Relaxed structures: LaTiO2S

In LaTiO2S, every Ti atom was replaced by Cr or Fe. Each began in the structure of LaTiO2S, and the atoms and the lattice relaxed within its symmetry.

LaCrO2S (P4/mmm), held on the lattice of LaTiO2S, spin-polarized, relaxed in PBE (Quantum ESPRESSO):
{"group": "P4/mmm", "cell": {"a": 4.001, "c": 4.8}, "sites": [["Cr", "1d", 0.5, 0.5, 0.5], ["La", "1a", 0, 0, 0], ["O", "2e", 0, 0.5, 0.5], ["S", "1c", 0.5, 0.5, 0]]}
